Relaxed structures: MgCd3ZnTe5

Films of MgCd3ZnTe5 with (11-20) faces were cut to different thicknesses. Each has the bulk's composition, and bare surfaces. Indices refer to the conventional cell of the ordered crystal (R3m). The in-plane lattice was held at the bulk's, and all atoms relaxed.

The (11-20) surface of MgCd3ZnTe5 (R3m), 4.5 Å film, relaxed in r2SCAN (VASP):
20
Lattice="18.8525 0.0009 0 -1.1022 7.8167 0 0 0 15.2605" pbc="T T F"
Te 15.736 3.403 6.183
Te 7.981 4.765 6.197
Te 0.276 6.576 6.209
Te 12.345 0.229 6.252
Te 4.471 1.711 6.465
Cd 14.821 1.004 7.285
Cd 18.2 4.163 7.258
Mg 10.34 5.676 7.302
Zn 2.561 7.183 7.277
Cd 7.009 2.424 7.378
Cd 6.458 6.333 7.883
Cd 18.751 0.255 8.003
Mg 10.891 1.767 7.959
Zn 3.112 3.274 7.984
Cd 14.27 4.912 7.976
Te 3.92 5.619 8.796
Te 11.793 4.138 9.009
Te 8.532 0.857 9.064
Te 0.827 2.668 9.051
Te 15.185 7.312 9.077

The (11-20) surface of MgCd3ZnTe5 (R3m), 6.8 Å film, relaxed in r2SCAN (VASP):
30
Lattice="18.8525 0.0009 0 -1.1022 7.8167 0 0 0 17.521" pbc="T T F"
Te 15.559 3.558 6.235
Te 7.743 5.064 6.247
Te 12.183 0.361 6.313
Te 0.204 6.7 6.262
Te 4.3 1.864 6.48
Cd 14.812 0.977 6.932
Cd 18.186 4.148 6.912
Mg 10.347 5.612 6.896
Cd 6.954 2.511 6.963
Zn 2.591 7.227 7.106
Te 8.474 0.994 8.761
Mg 11.265 1.367 8.761
Te 0.792 2.641 8.761
Zn 3.456 2.946 8.761
Te 11.753 4.145 8.761
Cd 14.635 4.478 8.761
Te 3.909 5.668 8.761
Cd 6.791 6.006 8.761
Te 15.212 7.292 8.761
Cd -0.782 7.636 8.761
Zn 2.591 7.227 10.415
Cd 14.812 0.977 10.589
Cd 6.954 2.511 10.558
Cd 18.186 4.148 10.609
Mg 10.347 5.612 10.625
Te 4.3 1.864 11.041
Te 12.183 0.361 11.208
Te 15.559 3.558 11.286
Te 7.743 5.064 11.274
Te 0.204 6.7 11.259

The (11-20) surface of MgCd3ZnTe5 (R3m), 9.0 Å film, relaxed in r2SCAN (VASP):
40
Lattice="18.8525 0.0009 0 -1.1022 7.8167 0 0 0 19.7815" pbc="T T F"
Te 15.598 3.544 6.147
Te 12.162 0.376 6.244
Te 7.748 5.033 6.151
Te 0.229 6.679 6.181
Te 4.307 1.863 6.514
Cd 14.743 1.044 7.023
Cd 18.162 4.192 7.021
Mg 10.265 5.693 7.033
Cd 6.929 2.566 7.121
Zn 2.543 7.251 7.203
Cd 14.558 4.574 8.54
Cd 6.678 6.093 8.519
Cd -0.903 7.73 8.524
Mg 11.196 1.45 8.597
Zn 3.407 3.02 8.691
Te 11.723 4.197 8.826
Te 15.132 7.352 8.829
Te 8.43 1.029 8.885
Te 0.763 2.683 8.857
Te 3.857 5.715 8.85
Te 4.408 1.807 10.932
Te 7.879 4.938 10.896
Te 0.212 6.591 10.925
Te 12.274 0.289 10.955
Te 15.683 3.444 10.953
Zn 2.856 6.928 11.09
Cd 15.109 0.666 11.242
Mg 10.645 5.358 11.185
Cd 7.229 2.185 11.262
Cd -0.352 3.821 11.257
Zn 3.094 3.342 12.579
Mg 10.816 1.784 12.749
Cd 6.378 6.474 12.661
Cd 18.713 0.284 12.761
Cd 14.192 4.952 12.759
Te 3.756 5.771 13.267
Te 11.611 4.284 13.537
Te 8.299 1.125 13.63
Te 0.78 2.771 13.601
Te 15.047 7.452 13.635
